Relaxed structures: LiRuO3

The amount of N in LiRuO3 was varied, by putting it in place of one O atom (site 2 of 2) in cells of 30 and 10 atoms. In each cell the atoms and the lattice relaxed.

LiRuO3 (C2/m), relaxed in SCAN+rVV10 (VASP):
{"group": "C2/m", "cell": {"a": 4.926, "b": 8.463, "c": 4.928, "beta": 104.4}, "sites": [["Li", "4g", 0, 0.1589, 0], ["O", "4i", 0.2247, 0.5, 0.7671], ["O", "8j", 0.2327, 0.1871, 0.7171], ["Ru", "4h", 0, 0.3564, 0.5]]}

LiRuO3 (C2/m), relaxed in HSE06 (our DFT code):
{"group": "C2/m", "cell": {"a": 4.894, "b": 8.384, "c": 5.009, "beta": 103.87}, "sites": [["Li", "4g", 0, 0.1609, 0], ["O", "4i", 0.2208, 0.5, 0.7592], ["O", "8j", 0.2303, 0.1872, 0.7123], ["Ru", "4h", 0, 0.3576, 0.5]]}

LiRuO3 (C2/m), relaxed in HISS (our DFT code):
{"group": "C2/m", "cell": {"a": 4.865, "b": 8.322, "c": 4.989, "beta": 103.71}, "sites": [["Li", "4g", 0, 0.1611, 0], ["O", "4i", 0.2207, 0.5, 0.7574], ["O", "8j", 0.2298, 0.1872, 0.7116], ["Ru", "4h", 0, 0.3581, 0.5]]}

N substituting for O (site 2 of 2) in LiRuO3 (C2/m), 5.56% N, relaxed in PBEsol (our DFT code) (doubtful: the result may have an error that comes from the set-up or the analysis):
30
Lattice="1.1788 -4.2935 4.7634 1.1272 4.3547 4.8293 -6.2854 0.0743 4.7254" pbc="T T T"
N 0.276 1.605 3.308
O 0.221 -1.586 3.373
O -2.408 0.039 3.641
Li 1.147 -2.903 4.778
Li -1.28 -1.292 4.794
Li -1.467 1.384 4.859
O -5.122 0.067 5.832
O -0.168 0.06 5.94
O -0.394 -2.659 6.131
O -2.842 -1.579 6.117
O -2.895 1.756 6.119
O -0.465 2.762 6.142
Ru -1.97 -3.015 7.141
Ru -4.445 -1.201 7.13
Ru -4.482 1.29 7.171
Ru 0.418 1.371 7.164
Ru -2.051 3.176 7.171
Ru 0.573 -1.303 7.261
O -3.589 -2.631 8.132
O -1.113 -1.62 8.195
O -1.111 1.755 8.2
O -3.597 2.757 8.218
O -3.684 0.04 8.416
O 1.157 0.06 8.444
Li -2.629 -1.266 9.518
Li -2.686 1.437 9.578
Li -5.075 3.179 9.566
O -1.6 0.111 10.664
O -4.181 -1.548 10.851
O -4.229 1.788 10.913

N substituting for O (site 2 of 2) in LiRuO3 (C2/m), 5.56% N, relaxed in r2SCAN (our DFT code) (doubtful: the result may have an error that comes from the set-up or the analysis):
30
Lattice="1.1867 -4.3891 4.7439 1.1008 4.4509 4.8172 -6.3236 0.1046 4.731" pbc="T T T"
N 0.324 1.605 3.315
O 0.215 -1.603 3.367
O -2.479 0.085 3.625
Li 1.158 -3.002 4.739
Li -1.295 -1.305 4.81
Li -1.559 1.383 4.872
O -5.142 0.07 5.847
O -0.187 0.124 6.042
O -0.396 -2.713 6.086
O -2.839 -1.598 6.124
O -2.986 1.846 6.082
O -0.578 2.862 6.13
Ru -1.977 -3.03 7.121
Ru -4.482 -1.225 7.129
Ru 0.32 1.52 7.13
Ru -2.159 3.308 7.14
Ru -4.466 1.285 7.198
Ru 0.643 -1.435 7.252
O -3.639 -2.658 8.108
O -1.085 -1.706 8.183
O -1.144 1.897 8.219
O -3.596 2.797 8.246
O 1.133 0.037 8.272
O -3.682 0.055 8.435
Li -2.671 -1.279 9.469
Li -5.056 3.295 9.545
Li -2.727 1.473 9.595
O -1.653 0.132 10.617
O -4.23 -1.645 10.807
O -4.308 1.92 10.876

N substituting for O (site 2 of 2) in LiRuO3 (C2/m), 5.56% N, relaxed in HSE06 (our DFT code) (doubtful: the result may have an error that comes from the set-up or the analysis):
30
Lattice="1.1751 -4.4027 4.8006 1.1443 4.5215 4.9125 -6.2644 0.0864 4.7713" pbc="T T T"
O 0.188 -1.662 3.423
N 0.399 1.64 3.36
O -2.592 0.135 3.629
Li 1.153 -2.943 4.797
Li -1.329 -1.446 4.85
Li -1.613 1.378 4.941
O -5.009 0.019 5.973
O -0.344 -2.71 6.178
O -0.163 0.225 6.246
O -2.985 1.886 6.159
O -2.712 -1.59 6.264
O -0.544 2.94 6.262
Ru -1.874 -3.003 7.202
Ru -4.452 -1.273 7.216
Ru 0.32 1.619 7.218
Ru -2.184 3.364 7.195
Ru -4.37 1.271 7.321
Ru 0.727 -1.38 7.368
O -3.65 -2.673 8.145
O -0.966 -1.752 8.311
O 1.215 0.06 8.345
O -1.095 2.003 8.337
O -3.488 2.791 8.368
O -3.583 0.064 8.514
Li -2.638 -1.271 9.549
Li -2.672 1.475 9.722
Li -4.868 3.395 9.662
O -1.592 0.171 10.78
O -4.197 -1.687 10.93
O -4.258 2.031 11.001

N substituting for O (site 2 of 2) in LiRuO3 (C2/m), 16.7% N, relaxed in PBEsol (our DFT code) (doubtful: the result may have an error that comes from the set-up or the analysis):
10
Lattice="2.5302 -4.4015 -0.0758 2.4463 4.3558 0.0851 -1.3685 0.1033 4.78" pbc="T T T"
Li 2.353 -3.027 0.057
Li 2.563 3.104 0.096
O 1.19 0.031 1.113
O 3.405 -1.655 1.29
O 3.338 1.723 1.385
Ru 1.841 -1.323 2.427
Ru 1.732 1.3 2.439
N 0.227 1.668 3.3
O 0.206 -1.634 3.402
O 2.553 -0.002 3.657
